Relaxed structures: MgTiZn6

In MgTiZn6, one Mg atom in 4 was replaced by Ca or Cd. All runs used one cell of 32 atoms, in which the atoms and the lattice relaxed.

MgTiZn6 (P4/mmm), relaxed in r2SCAN:
{"group": "P4/mmm", "cell": {"a": 3.992, "c": 7.595}, "sites": [["Mg", "1a", 0, 0, 0], ["Ti", "1b", 0, 0, 0.5], ["Zn", "1c", 0.5, 0.5, 0], ["Zn", "1d", 0.5, 0.5, 0.5], ["Zn", "4i", 0, 0.5, 0.2568]]}

MgTiZn6 (P4/mmm), relaxed in PBEsol:
{"group": "P4/mmm", "cell": {"a": 3.952, "c": 7.635}, "sites": [["Mg", "1a", 0, 0, 0], ["Ti", "1b", 0, 0, 0.5], ["Zn", "1c", 0.5, 0.5, 0], ["Zn", "1d", 0.5, 0.5, 0.5], ["Zn", "4i", 0, 0.5, 0.2569]]}

MgTiZn6 (P4/mmm), relaxed in HSE06 (doubtful: it relaxed to a cell whose proportions differ from the given one's by over 8%):
{"group": "P4/mmm", "cell": {"a": 4.17, "c": 7.235}, "sites": [["Mg", "1a", 0, 0, 0], ["Ti", "1b", 0, 0, 0.5], ["Zn", "1c", 0.5, 0.5, 0], ["Zn", "1d", 0.5, 0.5, 0.5], ["Zn", "4i", 0, 0.5, 0.2611]]}

Ca substituting for Mg in MgTiZn6 (P4/mmm), 1 in 4, relaxed in r2SCAN:
{"group": "I4/mmm", "cell": {"a": 7.923, "c": 15.851}, "sites": [["Ca", "2a", 0, 0, 0], ["Mg", "2b", 0, 0, 0.5], ["Mg", "4c", 0, 0.5, 0], ["Ti", "4d", 0, 0.5, 0.25], ["Ti", "4e", 0, 0, 0.2485], ["Zn", "8f", 0.25, 0.25, 0.25], ["Zn", "8h", 0.2422, 0.2422, 0.5], ["Zn", "16n", 0, 0.2497, 0.3702], ["Zn", "16n", 0, 0.2562, 0.1315]]}

Ca substituting for Mg in MgTiZn6 (P4/mmm), 1 in 4, relaxed in PBEsol:
{"group": "I4/mmm", "cell": {"a": 7.877, "c": 15.763}, "sites": [["Ca", "2a", 0, 0, 0], ["Mg", "2b", 0, 0, 0.5], ["Mg", "4c", 0, 0.5, 0], ["Ti", "4d", 0, 0.5, 0.25], ["Ti", "4e", 0, 0, 0.2486], ["Zn", "8f", 0.25, 0.25, 0.25], ["Zn", "8h", 0.2429, 0.2429, 0.5], ["Zn", "16n", 0, 0.2498, 0.37], ["Zn", "16n", 0, 0.2556, 0.1316]]}

Ca substituting for Mg in MgTiZn6 (P4/mmm), 1 in 4, relaxed in HSE06:
{"group": "I4/mmm", "cell": {"a": 8.038, "c": 16.039}, "sites": [["Ca", "2a", 0, 0, 0], ["Mg", "2b", 0, 0, 0.5], ["Mg", "4c", 0, 0.5, 0], ["Ti", "4d", 0, 0.5, 0.25], ["Ti", "4e", 0, 0, 0.2482], ["Zn", "8f", 0.25, 0.25, 0.25], ["Zn", "8h", 0.242, 0.242, 0.5], ["Zn", "16n", 0, 0.25, 0.3688], ["Zn", "16n", 0, 0.2561, 0.1327]]}

Cd substituting for Mg in MgTiZn6 (P4/mmm), 1 in 4, relaxed in r2SCAN:
{"group": "I4/mmm", "cell": {"a": 8.022, "c": 15.095}, "sites": [["Cd", "2a", 0, 0, 0], ["Mg", "2b", 0, 0, 0.5], ["Mg", "4c", 0, 0.5, 0], ["Ti", "4d", 0, 0.5, 0.25], ["Ti", "4e", 0, 0, 0.2517], ["Zn", "8f", 0.25, 0.25, 0.25], ["Zn", "8h", 0.2476, 0.2476, 0.5], ["Zn", "16n", 0, 0.2505, 0.3722], ["Zn", "16n", 0, 0.251, 0.1298]]}

Cd substituting for Mg in MgTiZn6 (P4/mmm), 1 in 4, relaxed in PBEsol:
{"group": "I4/mmm", "cell": {"a": 7.936, "c": 15.18}, "sites": [["Cd", "2a", 0, 0, 0], ["Mg", "2b", 0, 0, 0.5], ["Mg", "4c", 0, 0.5, 0], ["Ti", "4d", 0, 0.5, 0.25], ["Ti", "4e", 0, 0, 0.252], ["Zn", "8f", 0.25, 0.25, 0.25], ["Zn", "8h", 0.2481, 0.2481, 0.5], ["Zn", "16n", 0, 0.2506, 0.1297], ["Zn", "16n", 0, 0.2507, 0.3722]]}

Cd substituting for Mg in MgTiZn6 (P4/mmm), 1 in 4, relaxed in HSE06 (doubtful: it relaxed to a cell whose proportions differ from the given one's by over 8%):
{"group": "I4/mmm", "cell": {"a": 8.353, "c": 14.451}, "sites": [["Cd", "2a", 0, 0, 0], ["Mg", "2b", 0, 0, 0.5], ["Mg", "4c", 0, 0.5, 0], ["Ti", "4d", 0, 0.5, 0.25], ["Ti", "4e", 0, 0, 0.2507], ["Zn", "8f", 0.25, 0.25, 0.25], ["Zn", "8h", 0.2477, 0.2477, 0.5], ["Zn", "16n", 0, 0.2499, 0.37], ["Zn", "16n", 0, 0.2514, 0.1312]]}
